Relaxed structures: Na2AlBC2

In Na2AlBC2, every Na atom was replaced by Cu, Ag or Au. Each began in the structure of Na2AlBC2, and the atoms and the lattice relaxed within its symmetry.

Ag2AlBC2 (P-6m2), held on the lattice of Na2AlBC2, relaxed in PBEsol (Quantum ESPRESSO):
{"group": "P-6m2", "cell": {"a": 3.157, "c": 8.672}, "sites": [["Ag", "2i", "2/3", "1/3", 0.2399], ["Al", "1d", "1/3", "2/3", 0.5], ["B", "1a", 0, 0, 0], ["C", "1b", 0, 0, 0.5], ["C", "1c", "1/3", "2/3", 0]]}
